Relaxed structures: Ni3Au2CuSn6

Films of Ni3Au2CuSn6 with (10-10) faces were cut to different thicknesses. Each has the bulk's composition, and bare surfaces. The in-plane lattice was held at the bulk's, and all atoms relaxed.

Ni3Au2CuSn6 (P-3m1), relaxed in r2SCAN:
{"group": "P-3m1", "cell": {"a": 4.084, "c": 15.718}, "sites": [["Au", "2c", 0, 0, 0.3298], ["Cu", "1a", 0, 0, 0], ["Ni", "1b", 0, 0, 0.5], ["Ni", "2c", 0, 0, 0.1593], ["Sn", "2d", "1/3", "2/3", 0.2295], ["Sn", "2d", "1/3", "2/3", 0.5718], ["Sn", "2d", "1/3", "2/3", 0.9154]]}

Ni3Au2CuSn6 (P-3m1), relaxed in PBEsol:
{"group": "P-3m1", "cell": {"a": 4.065, "c": 15.609}, "sites": [["Au", "2c", 0, 0, 0.3297], ["Cu", "1a", 0, 0, 0], ["Ni", "1b", 0, 0, 0.5], ["Ni", "2c", 0, 0, 0.1593], ["Sn", "2d", "1/3", "2/3", 0.23], ["Sn", "2d", "1/3", "2/3", 0.5723], ["Sn", "2d", "1/3", "2/3", 0.9158]]}

The (10-10) surface of Ni3Au2CuSn6 (P-3m1), 3.5 Å film, relaxed in r2SCAN:
12
Lattice="4.0844 0 0 0 15.7173 0 0 0 15.3473" pbc="T T F"
Sn 0 3.679 6.573
Sn 0 9.003 6.666
Sn 0 14.382 6.87
Cu 2.042 0 7.674
Ni 2.042 2.565 7.674
Au 2.042 5.192 7.668
Ni 2.042 7.859 7.674
Au 2.042 10.525 7.679
Ni 2.042 13.152 7.674
Sn 0 1.336 8.477
Sn 0 6.714 8.682
Sn 0 12.038 8.774

The (10-10) surface of Ni3Au2CuSn6 (P-3m1), 3.5 Å film, relaxed in PBEsol:
12
Lattice="4.0653 0 0 0 15.6085 0 0 0 15.3473" pbc="T T F"
Sn 0 3.656 6.602
Sn 0 8.947 6.666
Sn 0 14.29 6.841
Cu 2.033 0 7.674
Ni 2.033 2.536 7.669
Au 2.033 5.161 7.658
Ni 2.033 7.804 7.674
Au 2.033 10.448 7.69
Ni 2.033 13.073 7.678
Sn 0 1.319 8.506
Sn 0 6.661 8.681
Sn 0 11.952 8.745

The (10-10) surface of Ni3Au2CuSn6 (P-3m1), 7.0 Å film, relaxed in r2SCAN:
24
Lattice="4.0844 0 0 0 15.7173 0 0 0 18.8682" pbc="T T F"
Sn 0 3.688 6.617
Sn 0 8.958 6.57
Sn 0 14.452 6.844
Au 2.042 5.269 7.699
Ni 2.042 7.939 7.711
Au 2.042 10.546 7.712
Cu 2.042 0.056 7.822
Ni 2.042 2.637 7.772
Ni 2.042 13.287 7.819
Sn 0 1.4 8.685
Sn 0 12.04 8.75
Sn 0 6.765 8.756
Sn 2.042 3.677 10.118
Sn 2.042 8.952 10.112
Sn 2.042 14.318 10.183
Ni 0 2.431 11.049
Cu 0 15.662 11.046
Ni 0 13.081 11.096
Au 0 5.171 11.156
Ni 0 7.778 11.157
Au 0 10.448 11.169
Sn 2.042 1.265 12.024
Sn 2.042 6.76 12.298
Sn 2.042 12.029 12.251

The (10-10) surface of Ni3Au2CuSn6 (P-3m1), 7.0 Å film, relaxed in PBEsol:
24
Lattice="4.0653 0 0 0 15.6085 0 0 0 18.8682" pbc="T T F"
Sn 0 3.631 6.627
Sn 0 8.882 6.585
Sn 0 14.328 6.852
Au 2.033 5.218 7.682
Ni 2.033 7.853 7.706
Au 2.033 10.466 7.686
Cu 2.033 0.052 7.792
Ni 2.033 2.585 7.767
Ni 2.033 13.162 7.797
Sn 0 1.366 8.737
Sn 0 6.694 8.788
Sn 0 11.93 8.78
Sn 2.033 3.678 10.088
Sn 2.033 8.915 10.08
Sn 2.033 14.243 10.132
Ni 0 2.446 11.072
Ni 0 13.023 11.101
Cu 0 15.556 11.076
Au 0 5.142 11.182
Ni 0 7.755 11.163
Au 0 10.391 11.186
Sn 2.033 1.28 12.016
Sn 2.033 11.977 12.241
Sn 2.033 6.727 12.284

The (10-10) surface of Ni3Au2CuSn6 (P-3m1), 10.6 Å film, relaxed in r2SCAN:
36
Lattice="4.0844 0 0 0 15.7173 0 0 0 22.3891" pbc="T T F"
Sn 0 9.003 6.514
Sn 0 3.603 6.551
Sn 0 14.448 6.682
Ni 2.042 2.578 7.746
Au 2.042 5.242 7.659
Ni 2.042 7.921 7.682
Au 2.042 10.59 7.66
Ni 2.042 13.268 7.725
Cu 2.042 0.059 7.752
Sn 0 1.348 8.801
Sn 0 6.756 8.759
Sn 0 12.089 8.787
Sn 2.042 3.649 10.039
Sn 2.042 8.982 10.004
Sn 2.042 14.378 10.045
Cu 0 0 11.195
Ni 0 2.519 11.194
Au 0 5.208 11.19
Ni 0 7.859 11.195
Au 0 10.509 11.199
Ni 0 13.199 11.195
Sn 2.042 1.34 12.344
Sn 2.042 6.735 12.385
Sn 2.042 12.068 12.35
Sn 0 3.628 13.602
Sn 0 8.961 13.63
Sn 0 14.369 13.588
Ni 2.042 13.14 14.644
Cu 2.042 15.658 14.637
Ni 2.042 2.449 14.665
Au 2.042 5.128 14.729
Ni 2.042 7.797 14.707
Au 2.042 10.475 14.73
Sn 0 1.27 15.707
Sn 0 12.115 15.838
Sn 0 6.714 15.875

The (10-10) surface of Ni3Au2CuSn6 (P-3m1), 10.6 Å film, relaxed in PBEsol:
36
Lattice="4.0653 0 0 0 15.6085 0 0 0 22.3891" pbc="T T F"
Sn 0 8.922 6.541
Sn 0 3.56 6.578
Sn 0 14.33 6.706
Cu 2.033 0.051 7.744
Au 2.033 5.194 7.652
Ni 2.033 7.841 7.693
Au 2.033 10.506 7.652
Ni 2.033 13.153 7.735
Ni 2.033 2.538 7.76
Sn 0 1.317 8.831
Sn 0 6.68 8.783
Sn 0 11.977 8.807
Sn 2.033 3.636 10.036
Sn 2.033 8.929 10
Sn 2.033 14.284 10.041
Cu 0 0 11.195
Ni 0 2.504 11.196
Au 0 5.173 11.193
Ni 0 7.804 11.195
Au 0 10.435 11.196
Ni 0 13.104 11.193
Sn 2.033 1.325 12.348
Sn 2.033 6.68 12.389
Sn 2.033 11.973 12.353
Sn 0 3.632 13.582
Sn 0 8.929 13.606
Sn 0 14.292 13.558
Ni 2.033 13.07 14.629
Cu 2.033 15.558 14.645
Ni 2.033 2.455 14.654
Au 2.033 5.103 14.737
Ni 2.033 7.767 14.696
Au 2.033 10.414 14.737
Sn 0 1.279 15.683
Sn 0 6.687 15.848
Sn 0 12.048 15.811
